Relaxed structures: HfPtSe2Te2

In HfPtSe2Te2, a fraction x of the Hf atoms was replaced by Zr. Every composition used one cell of 12 atoms with 2 of these sites, and the atoms and the lattice relaxed.

HfPtSe2Te2 (Cm), relaxed in r2SCAN+D3(BJ) (our DFT code):
{"group": "Cm", "cell": {"a": 6.679, "b": 3.859, "c": 12.076, "beta": 90.02}, "sites": [["Hf", "2a", 0.5, 0.5, 0.492], ["Pt", "2a", 0, 0, 0.9955], ["Se", "2a", 0.3333, 0, 0.3692], ["Se", "2a", 0.3334, 0, 0.8891], ["Te", "2a", 0.1666, 0.5, 0.1117], ["Te", "2a", 0.1667, 0.5, 0.6425]]}

HfPtSe2Te2 (Cm), relaxed in rVV10 (our DFT code):
{"group": "Cm", "cell": {"a": 6.799, "b": 3.93, "c": 11.965, "beta": 90.01}, "sites": [["Hf", "2a", 0.4997, 0.5, 0.4922], ["Pt", "2a", 0.4999, 0.5, 0.9949], ["Se", "2a", 0.1665, 0.5, 0.8852], ["Se", "2a", 0.1669, 0.5, 0.3664], ["Te", "2a", 0.3334, 0, 0.1152], ["Te", "2a", 0.3335, 0, 0.646]]}

HfPtSe2Te2 (Cm), relaxed in SCAN+rVV10 (VASP):
{"group": "Cm", "cell": {"a": 6.641, "b": 3.841, "c": 12.142, "beta": 90.01}, "sites": [["Hf", "2a", 0.4994, 0.5, 0.5078], ["Pt", "2a", 0.0006, 0, 0.0047], ["Se", "2a", 0.3329, 0, 0.6293], ["Se", "2a", 0.334, 0, 0.1096], ["Te", "2a", 0.166, 0.5, 0.3576], ["Te", "2a", 0.167, 0.5, 0.891]]}

HfPtSe2Te2 (Cm), relaxed in HSE06+D3(BJ) (our DFT code):
{"group": "Cm", "cell": {"a": 6.594, "b": 3.81, "c": 11.312, "beta": 90.0}, "sites": [["Hf", "2a", 0.0004, 0, 0.4929], ["Pt", "2a", 0, 0, 0.994], ["Se", "2a", 0.333, 0, 0.3595], ["Se", "2a", 0.3334, 0, 0.8826], ["Te", "2a", 0.1666, 0.5, 0.1177], ["Te", "2a", 0.1666, 0.5, 0.6534]]}

HfPtSe2Te2 (Cm), relaxed in vdW-DF2 (SIESTA):
{"group": "Cm", "cell": {"a": 6.958, "b": 4.022, "c": 12.885, "beta": 90.05}, "sites": [["Hf", "2a", 0.4993, 0.5, 0.5086], ["Pt", "2a", 0.0004, 0, 0.0043], ["Se", "2a", 0.1666, 0.5, 0.6233], ["Se", "2a", 0.1671, 0.5, 0.1116], ["Te", "2a", 0.333, 0, 0.3656], ["Te", "2a", 0.3336, 0, 0.8866]]}

HfZrPt2Se4Te4 (Cm), relaxed in rVV10 (our DFT code):
{"group": "Cm", "cell": {"a": 24.765, "b": 3.934, "c": 6.809, "beta": 105.91}, "sites": [["Hf", "2a", 0.2459, 0, 0.2469], ["Pt", "2a", 0.4975, 0, 0.4976], ["Pt", "2a", 0.4976, 0.5, 0.9976], ["Se", "2a", 0.182, 0, 0.5113], ["Se", "2a", 0.1827, 0.5, 0.0194], ["Se", "2a", 0.4425, 0, 0.7762], ["Se", "2a", 0.4426, 0.5, 0.2759], ["Te", "2a", 0.0578, 0, 0.7243], ["Te", "2a", 0.0579, 0.5, 0.2243], ["Te", "2a", 0.3237, 0.5, 0.4889], ["Te", "2a", 0.3239, 0, 0.9916], ["Zr", "2a", 0.2459, 0.5, 0.746]]}

HfZrPt2Se4Te4 (Cm), relaxed in SCAN+rVV10 (VASP):
{"group": "Cm", "cell": {"a": 24.976, "b": 3.849, "c": 6.661, "beta": 105.43}, "sites": [["Hf", "2a", 0.246, 0, 0.2471], ["Pt", "2a", 0.4978, 0, 0.4974], ["Pt", "2a", 0.4979, 0.5, 0.9974], ["Se", "2a", 0.1833, 0, 0.5115], ["Se", "2a", 0.1843, 0.5, 0.0235], ["Se", "2a", 0.4452, 0, 0.7783], ["Se", "2a", 0.4452, 0.5, 0.2781], ["Te", "2a", 0.0549, 0, 0.7209], ["Te", "2a", 0.0549, 0.5, 0.2209], ["Te", "2a", 0.3223, 0.5, 0.4873], ["Te", "2a", 0.3225, 0, 0.9914], ["Zr", "2a", 0.2456, 0.5, 0.7462]]}

HfZrPt2Se4Te4 (Cm), relaxed in HSE06+D3(BJ) (our DFT code):
{"group": "Cm", "cell": {"a": 23.456, "b": 3.811, "c": 6.598, "beta": 106.27}, "sites": [["Hf", "2a", 0.2463, 0, 0.2471], ["Pt", "2a", 0.497, 0, 0.497], ["Pt", "2a", 0.497, 0.5, 0.997], ["Se", "2a", 0.1787, 0, 0.5088], ["Se", "2a", 0.1793, 0.5, 0.0153], ["Se", "2a", 0.4411, 0, 0.7749], ["Se", "2a", 0.4411, 0.5, 0.2745], ["Te", "2a", 0.0591, 0, 0.7254], ["Te", "2a", 0.0591, 0.5, 0.2256], ["Te", "2a", 0.3274, 0.5, 0.4931], ["Te", "2a", 0.3276, 0, 0.9949], ["Zr", "2a", 0.2464, 0.5, 0.7464]]}

HfZrPt2Se4Te4 (Cm), relaxed in vdW-DF2 (SIESTA):
{"group": "Cm", "cell": {"a": 26.656, "b": 4.029, "c": 6.976, "beta": 105.11}, "sites": [["Hf", "2a", 0.2547, 0.5, 0.7549], ["Pt", "2a", 0.0019, 0, 0.0025], ["Pt", "2a", 0.0019, 0.5, 0.5026], ["Se", "2a", 0.0554, 0, 0.3891], ["Se", "2a", 0.0554, 0.5, 0.8894], ["Se", "2a", 0.3122, 0, 0.6488], ["Se", "2a", 0.3129, 0.5, 0.1405], ["Te", "2a", 0.1823, 0.5, 0.35], ["Te", "2a", 0.1824, 0, 0.8466], ["Te", "2a", 0.4431, 0.5, 0.6106], ["Te", "2a", 0.4431, 0, 0.1107], ["Zr", "2a", 0.2548, 0, 0.2543]]}

ZrPtSe2Te2 (Cm), relaxed in r2SCAN+D3(BJ) (our DFT code):
{"group": "Cm", "cell": {"a": 6.701, "b": 3.872, "c": 11.884, "beta": 90.02}, "sites": [["Pt", "2a", 0, 0, 0.0045], ["Se", "2a", 0.3331, 0, 0.6351], ["Se", "2a", 0.3335, 0, 0.1118], ["Te", "2a", 0.1665, 0.5, 0.3531], ["Te", "2a", 0.1665, 0.5, 0.8871], ["Zr", "2a", 0.0004, 0, 0.5084]]}

ZrPtSe2Te2 (Cm), relaxed in rVV10 (our DFT code):
{"group": "Cm", "cell": {"a": 6.814, "b": 3.937, "c": 11.87, "beta": 90.06}, "sites": [["Pt", "2a", 0.0001, 0, 0.0047], ["Se", "2a", 0.3329, 0, 0.637], ["Se", "2a", 0.3337, 0, 0.1149], ["Te", "2a", 0.1662, 0.5, 0.3509], ["Te", "2a", 0.1665, 0.5, 0.8839], ["Zr", "2a", 0.0005, 0, 0.5085]]}

ZrPtSe2Te2 (Cm), relaxed in HSE06+D3(BJ) (our DFT code):
{"group": "Cm", "cell": {"a": 6.598, "b": 3.811, "c": 11.216, "beta": 90.07}, "sites": [["Pt", "2a", 0.0001, 0, 0.0059], ["Se", "2a", 0.333, 0, 0.6437], ["Se", "2a", 0.3337, 0, 0.1179], ["Te", "2a", 0.1664, 0.5, 0.8812], ["Te", "2a", 0.1664, 0.5, 0.3438], ["Zr", "2a", 0.0005, 0, 0.5075]]}
